Crystal record: Ti2WPd3Ge3 (Amm2)

Ti2WPd3Ge3 was derived from Ti2MoPd3Ge3 (Amm2; itself made from TiPdGe by substitution) by replacing Mo by W.

How was it computed?
r2SCAN: meta-GGA DFT, gave the structure
HSE06: hybrid DFT, relaxed for itself
PBEsol: plane-wave DFT, relaxed for itself

Computing times, on virtual CPUs of a shared AMD EPYC server
Method | k-points | One run
r2SCAN | 9×6×6 | 2.2 min on 1 CPU
PBEsol | 9×6×6 | 76 s on 1 CPU
r2SCAN+SOC | 9×6×6 | 3.6 min on 16 CPUs
HSE03 | 9×6×6 | 81 s on 8 CPUs
HSE06 | 9×6×6 | 82 s on 8 CPUs
PBEsol+DMFT (w2dynamics) | 10×6×6 | not given
One run is the wall time to compute the 9-atom cell from scratch, at fixed geometry with those k-points, plus any analysis of its bands, orbitals and charges, which differs between methods. DMFT's k-points and times are for primitive cells, which can have fewer atoms, and one run covers its bands and all the iterations of its loop.

HSE06 tends to make a metal's bands too wide and its moments too large, so a GGA is often nearer to measurement. The density of states is a broadened average over interpolated bands, and can be 20% or more from the value at the Fermi level itself.

Where are the atoms?
data_Ti2WPd3Ge3
_symmetry_space_group_name_H-M 'Amm2'
_symmetry_Int_Tables_number 38
_cell_length_a 3.769
_cell_length_b 11.204
_cell_length_c 6.558
_cell_angle_alpha 90
_cell_angle_beta 90
_cell_angle_gamma 90
loop_
_atom_site_label
_atom_site_fract_x
_atom_site_fract_y
_atom_site_fract_z
Ti1 0 0.2038 0.2122
Ge1 0.5 0.3406 0.0039
Ge2 0 0 0.9839
W1 0 0 0.5863
Pd1 0.5 0.3643 0.3758
Pd2 0.5 0 0.246

What does the calculation predict?
Property | Method and value
Formation energy (eV/atom) | r2SCAN gives −0.434, HSE06 gives −0.513, PBEsol gives −0.496
Volume per atom (Å³) | r2SCAN gives 15.38, HSE06 gives 15.26, PBEsol gives 15.11
Bulk modulus (GPa) | PBEsol gives 187
Density of states at E_F (states/eV per atom) | r2SCAN gives 0.68, HSE06 gives 0.47, PBEsol gives 0.74
Shear modulus (GPa) | PBEsol gives 79
Debye temperature from elasticity (K) | PBEsol gives 380

It has no band gap in r2SCAN, and the states at the Fermi level are mainly Ti d and W d. It has none in HSE03 or HSE06 either. Dynamical mean-field theory (PBEsol+DMFT in w2dynamics; U = 5.1 eV and J = 0.7 eV on Pd d; U = 3.7 eV and J = 0.57 eV on Ti d) describes the paramagnet at 600 K. Such results depend on U and J. The paramagnet is a Fermi liquid. It has a mass enhancement of 1.2 and no large unscreened d moment.

What is known of its stability?
At 0 K, PBEsol finds an imaginary vibration in a supercell of 144 atoms, which may only come from too few k-points.